Relaxed structures: BaSrH3Br

In BaSrH3Br, every Br atom was replaced by Cl or I. Each began in the structure of BaSrH3Br, and the atoms and the lattice relaxed within its symmetry.

BaSrH3Br (C2/m), relaxed in LDA (GPAW):
{"group": "C2/m", "cell": {"a": 16.017, "b": 4.193, "c": 7.317, "beta": 116.69}, "sites": [["Ba", "4i", 0.1021, 0, 0.4356], ["Br", "4i", 0.2465, 0, 0.2274], ["H", "2a", 0, 0, 0], ["H", "2d", 0, 0.5, 0.5], ["H", "4i", 0.0738, 0.5, 0.2294], ["H", "4i", 0.0779, 0, 0.7554], ["Sr", "4i", 0.0955, 0.5, 0.93]]}

BaSrH3Cl (C2/m), relaxed in PBEsol (our DFT code):
{"group": "C2/m", "cell": {"a": 15.698, "b": 4.204, "c": 7.326, "beta": 117.35}, "sites": [["Ba", "4i", 0.1058, 0, 0.4393], ["Cl", "4i", 0.247, 0, 0.2293], ["H", "2a", 0, 0, 0], ["H", "2d", 0, 0.5, 0.5], ["H", "4i", 0.0765, 0.5, 0.2328], ["H", "4i", 0.0796, 0, 0.7563], ["Sr", "4i", 0.0997, 0.5, 0.9339]]}

BaSrH3I (C2/m), relaxed in PBEsol (our DFT code):
{"group": "C2/m", "cell": {"a": 17.124, "b": 4.286, "c": 7.484, "beta": 115.44}, "sites": [["Ba", "4i", 0.094, 0, 0.4272], ["H", "2a", 0, 0, 0], ["H", "2d", 0, 0.5, 0.5], ["H", "4i", 0.0685, 0.5, 0.2249], ["H", "4i", 0.0745, 0, 0.7521], ["I", "4i", 0.247, 0, 0.234], ["Sr", "4i", 0.0888, 0.5, 0.9246]]}

BaSrH3I (C2/m), relaxed in LDA (GPAW):
{"group": "C2/m", "cell": {"a": 16.868, "b": 4.242, "c": 7.414, "beta": 115.55}, "sites": [["Ba", "4i", 0.0948, 0, 0.4281], ["H", "2a", 0, 0, 0], ["H", "2d", 0, 0.5, 0.5], ["H", "4i", 0.0692, 0.5, 0.2248], ["H", "4i", 0.0755, 0, 0.7536], ["I", "4i", 0.2468, 0, 0.2319], ["Sr", "4i", 0.0894, 0.5, 0.925]]}

BaSrH3I (C2/m), held on the lattice of BaSrH3Br, relaxed in r2SCAN (our DFT code):
{"group": "C2/m", "cell": {"a": 16.601, "b": 4.295, "c": 7.493, "beta": 116.39}, "sites": [["Ba", "4i", 0.0944, 0, 0.4276], ["H", "2a", 0, 0, 0], ["H", "2d", 0, 0.5, 0.5], ["H", "4i", 0.0725, 0.5, 0.2281], ["H", "4i", 0.0787, 0, 0.7566], ["I", "4i", 0.2473, 0, 0.2329], ["Sr", "4i", 0.0898, 0.5, 0.9253]]}

BaSrH3I (C2/m), held on the lattice of BaSrH3Br, relaxed in PBEsol (our DFT code):
{"group": "C2/m", "cell": {"a": 16.291, "b": 4.234, "c": 7.386, "beta": 116.49}, "sites": [["Ba", "4i", 0.0953, 0, 0.4288], ["H", "2a", 0, 0, 0], ["H", "2d", 0, 0.5, 0.5], ["H", "4i", 0.0735, 0.5, 0.2292], ["H", "4i", 0.0795, 0, 0.7571], ["I", "4i", 0.2471, 0, 0.2315], ["Sr", "4i", 0.0902, 0.5, 0.9252]]}
